Relaxed structures: AgCuIn2Se4

One point defect at a time was put into AgCuIn2Se4: Ag vacancy; Cu-on-Ag antisite. The perfect cell has 32 atoms. Its lattice was held, and the atoms relaxed.

A neutral Ag vacancy in AgCuIn2Se4 (I-4), 32-atom cell, relaxed in PBE (VASP):
{"group": "I-4", "cell": {"a": 8.498, "c": 24.065}, "sites": [["Ag", "2a", 0, 0, 0], ["Ag", "2b", 0, 0, 0.5], ["Ag", "2c", 0, 0.5, 0.25], ["Cu", "8g", 0.2398, 0.2497, 0.8722], ["In", "4e", 0, 0, 0.2468], ["In", "4f", 0, 0.5, 0.0008], ["In", "8g", 0.2441, 0.7492, 0.8725], ["Se", "8g", 0.0124, 0.2636, 0.8109], ["Se", "8g", 0.0151, 0.7508, 0.0672], ["Se", "8g", 0.0154, 0.7487, 0.5662], ["Se", "8g", 0.0158, 0.2474, 0.3158]]}

A neutral Cu-on-Ag antisite in AgCuIn2Se4 (I-4), 32-atom cell, relaxed in PBE (VASP):
{"group": "I-4", "cell": {"a": 8.498, "c": 24.065}, "sites": [["Ag", "2a", 0, 0, 0], ["Ag", "2b", 0, 0, 0.5], ["Ag", "2c", 0, 0.5, 0.25], ["Cu", "2d", 0, 0.5, 0.75], ["Cu", "8g", 0.243, 0.2527, 0.8729], ["In", "4e", 0, 0, 0.2504], ["In", "4f", 0, 0.5, 0.0025], ["In", "8g", 0.2462, 0.2529, 0.6259], ["Se", "8g", 0.0128, 0.2635, 0.8107], ["Se", "8g", 0.0147, 0.7525, 0.0681], ["Se", "8g", 0.0152, 0.2491, 0.3163], ["Se", "8g", 0.0163, 0.747, 0.5652]]}
